Computed properties of Cu6Al5 (C2/c)

The starting structure is that of Cu6Sn5 (C2/c), with Sn replaced by Al.

How was it computed?
VASP relaxed the cell in PBEsol, with PBE PAW potentials (Al, Cu), a 500 eV cutoff, Gaussian smearing of 0.1 eV. A copy was also relaxed with the machine-learned potential PET-OMAD-S.

Computing times, on virtual CPUs of a shared server
Method | k-points | One run
PBEsol (VASP) | 6×6×4 | 2.9 min on 8 CPUs
r2SCAN (VASP) | 6×6×4 | 10 min on 16 CPUs
PET-OMAD-S | n/a | under 1 s on 1 CPU
One run is the wall time to compute the 22-atom cell from scratch, at fixed geometry with those k-points, plus any analysis of its bands, orbitals and charges, which differs between methods.

The density of states is a broadened average over interpolated bands, and can be 20% or more from the value at the Fermi level itself. The k-mesh alone can make changes of about 3% in the density of states, so its trend here is hardly resolved.

What does the calculation predict?
Property | PBEsol | PET-OMAD-S
Formation energy (eV/atom) | −0.123 | −0.121
Volume per atom (Å³) | 14.24 | 14.25
Bulk modulus (GPa) | n/a | 108
Density of states within 0.4 eV of E_F (states/eV per atom) | 0.34 | n/a

It has no band gap in PBEsol, and the states at the Fermi level are mainly Cu d and Cu p.

What is known of its stability?
At 0 K, PET-OMAD-S finds no imaginary vibration at the zone centre.

Where are the atoms?
Monoclinic, C2/c (No. 15), with a = 10.496 Å, b = 6.703 Å, c = 9.065 Å, β = 100.8°
Al 8f (0.3874, 0.160, 0.031), 8f (0.2848, 0.344, 0.356), 4e (0, 0.210, 1/4)
Cu 8f (0.4001, 0.027, 0.301), 8f (0.1948, 0.006, 0.392), 4a (0, 0, 0), 4e (0, 0.154, 3/4)